Relaxed structures: ZnS

The amount of Cu in ZnS was varied, by putting it in place of one Zn atom (site 6 of 6) in cells of 36 and 12 atoms. In each cell the atoms and the lattice relaxed.

Cu substituting for Zn (site 6 of 6) in ZnS (R3m), 5.56% Cu, spin-polarized, relaxed in PBEsol (VASP):
36
Lattice="-5.6663 -3.2714 -0.0004 5.6667 -3.2722 0.0002 1.8897 1.091 18.5566" pbc="T T T"
Zn -1.886 -3.271 0.014
Zn 1.891 -3.27 0.015
Zn 0.001 0.001 0.015
S -1.887 -3.272 2.335
S 1.89 -3.271 2.335
S 0 0 2.335
Zn 0.002 -4.363 3.13
Zn -1.889 -1.091 3.129
Zn 1.89 -1.089 3.13
S 0.036 -4.383 5.435
S -1.924 -1.111 5.435
S 1.889 -1.05 5.435
Cu -3.778 -2.181 6.17
Zn 0 -2.181 6.173
Zn 3.777 -2.182 6.173
S -3.778 -2.181 8.452
S 0 -2.181 8.496
S 3.777 -2.182 8.497
Zn -1.91 -3.261 9.254
Zn 1.888 -3.296 9.254
Zn 0.02 0.011 9.254
S -1.89 -3.272 11.582
S 1.888 -3.273 11.582
S 0 0 11.582
Zn 0 -4.363 12.36
Zn -1.89 -1.091 12.36
Zn 1.888 -1.091 12.36
S 0.002 -4.361 14.687
S -1.887 -1.089 14.687
S 1.891 -1.09 14.688
Zn -1.887 -3.27 15.466
Zn 1.891 -3.271 15.466
Zn 0.002 0.001 15.466
S -1.886 -3.27 17.784
S 1.892 -3.271 17.785
S 0.002 0.001 17.785

Cu substituting for Zn (site 6 of 6) in ZnS (R3m), 16.7% Cu, relaxed in PBEsol (VASP):
12
Lattice="3.7565 0 0 -1.8783 -3.2532 0 0 2.1688 -18.4939" pbc="T T T"
Zn 1.878 -1.084 -18.452
S 1.878 -1.084 -16.133
Zn 1.878 1.084 -15.326
S 1.878 1.084 -13.024
Cu 0 0 -12.374
S 0 0 -10.092
Zn 1.878 -1.084 -9.311
S 1.878 -1.084 -6.981
Zn 0 -2.169 -6.193
S 0 -2.169 -3.866
Zn 1.878 -1.084 -3.074
S 1.878 -1.084 -0.757
